Computed properties of Cs2PbMnBr6 (P-3m1)

Cs2PbMnBr6 was derived from Cs2SrMnBr6 (P-3m1) by replacing Sr by Pb.

Method
The geometry is from HSE06 (our DFT code, 420 eV cutoff) under symmetry constraints. Values from r2SCAN (our DFT code) and the machine-learned potential PET-OMat-S follow a separate relaxation.

Computing times, on virtual CPUs of a shared Intel Xeon server
Method | k-points | One run
HSE06 (our DFT code) | 3×3×3 | 2.3 min on 2 CPUs
r2SCAN (our DFT code) | 4×4×4 | 2.5 min on 1 CPU
MGGAC (VASP) | 4×4×4 | not given
r2SCAN+rVV10 (our DFT code) | 4×4×4 | 34 s on 2 CPUs
r2SCANh (VASP) | 2×2×2 | not given
PET-OMat-S | n/a | under 1 s on 1 CPU
PBEsol+DMFT (w2dynamics) | 4×6×6 | not given
One run is the wall time to compute the 10-atom cell from scratch, at fixed geometry with those k-points, plus any analysis of its bands, orbitals and charges, which differs between methods. Semilocal runs correct the energies, forces and stresses of HSE06 (our DFT code) for a coarse k-mesh, and a single run's time leaves them out. DMFT's k-points and times are for primitive cells, which can have fewer atoms, and one run covers its bands and all the iterations of its loop.

Spin-orbit coupling is left out of the properties listed below, though the crystal holds Pb. The formation energy's elemental references include the Br2 molecule and antiferromagnetic fcc Mn. The HSE06 k-mesh is coarse, which can put its gap about 0.05 eV off. Bulk Cs2PbMnBr6 was computed with parallel spins. At its relaxed geometry under PBEsol, the lower of two antiparallel starts ends within 15 meV per magnetic atom, so the true order is left open.

Structure
{"space_group": "P-3m1 (No. 164)", "abc_angstrom": [7.915, 7.915, 7.304], "angles": [90, 90, 120], "sites": [["Mn", "1b", 0, 0, 0.5], ["Br", "6i", 0.3218, 0.1609, 0.2811], ["Pb", "1a", 0, 0, 0], ["Cs", "2d", 0.3333, 0.6667, 0.3113]]}

Properties
Property | HSE06 | r2SCAN | PET-OMat-S
Band gap (eV) | 4.48 | 3.14 | n/a
Formation energy (eV/atom) | −1.544 | −1.649 | −1.407
Spin moment per atom (μB) | 0.50 | 0.50 | n/a
Volume per atom (Å³) | 39.62 | 38.04 | 39.94

LDA in the program GPAW disagrees on the band gap, giving 1.82 eV. PBEsol in our DFT code disagrees on the band gap, giving 1.90 eV. Dynamical mean-field theory (PBEsol+DMFT in w2dynamics; U = 6.8 eV and J = 0.76 eV on Mn d; a static U of 3 eV on Br p) describes the paramagnet at 600 K. Such results depend on U and J, and a gap is typically 0.6 eV off. The paramagnet is an insulator, whose states are 25% Mn d just below the gap and 0% just above. It has a gap of about 4.0 eV and unscreened d moments of up to 4.9 μB.

Stability
At 0 K, HSE06 finds no imaginary vibration at the zone centre, though PET-OMat-S finds almost no stiffness against one strain.